Monoclinic HgPb2SnS4 from first principles

HgPb2SnS4 was modelled from MgPb2SnS4 (C2/m; itself made from PbSnSe2 by substitution) by replacing Mg by Hg.

Our DFT code relaxed the cell in PBEsol, with our DFT code's soft PAW datasets, plane waves to 420 eV, Gaussian smearing of 0.02 eV. That geometry also served for the hybrid HSE06 (VASP). A copy was also relaxed with the machine-learned potential PET-OMat-S and r2SCAN (our DFT code).

Computing times, on virtual CPUs of a shared AMD EPYC server
Method | k-points | One run
PBEsol (our DFT code) | 7×7×4 | 55 s on 1 CPU
r2SCAN (our DFT code) | 7×7×4 | 45 s on 1 CPU
TM (VASP) | 7×7×4 | not given
LC-ωPBE (VASP) | 4×4×2 | not given
HSE06 (VASP) | 4×4×2 | not given
PET-OMat-S | n/a | under 1 s on 1 CPU
One run is the wall time to compute the 8-atom cell from scratch, at fixed geometry with those k-points, plus any analysis of its bands, orbitals and charges, which differs between methods.

A machine-learned potential finds that this structure, once disturbed, distorts and gains at least 29 meV per atom. Spin-orbit coupling is left out of the properties listed below, though the crystal holds Hg and Pb. The formation energy's elemental references include the S8 molecule. A review of the runs doubts the band gap from LC-ωPBE (VASP), as the step to a band edge, which was taken from another method's bands, may not hold here.

data_HgPb2SnS4
_symmetry_space_group_name_H-M 'C2/m'
_symmetry_Int_Tables_number 12
_cell_length_a 13.474
_cell_length_b 4.04
_cell_length_c 7.081
_cell_angle_alpha 90
_cell_angle_beta 98.1
_cell_angle_gamma 90
loop_
_atom_site_label
_atom_site_fract_x
_atom_site_fract_y
_atom_site_fract_z
Hg1 0 0 0.5
S1 0.6094 0 0.3798
S2 0.8738 0 0.1185
Sn1 0 0.5 0
Pb1 0.2503 0 0.2535

Sn has 6 S at 2.84 to 2.88 Å; Hg has 6 S at 2.71 to 2.98 Å; Pb has 6 S at 2.87 to 2.99 Å.

Method | Band gap (eV) | Formation energy (eV/atom) | Volume per atom (Å³) | Highest TO phonon at Γ (cm⁻¹)
PBEsol | 0.04 | −0.405 | 23.85 | 234
HSE06 | 0.50 | n/a | n/a | n/a
PET-OMat-S | n/a | −0.357 | 25.39 | 223
r2SCAN | 0.25 | −0.458 | 24.78 | 237

At 0 K, PBEsol finds it unstable against strain.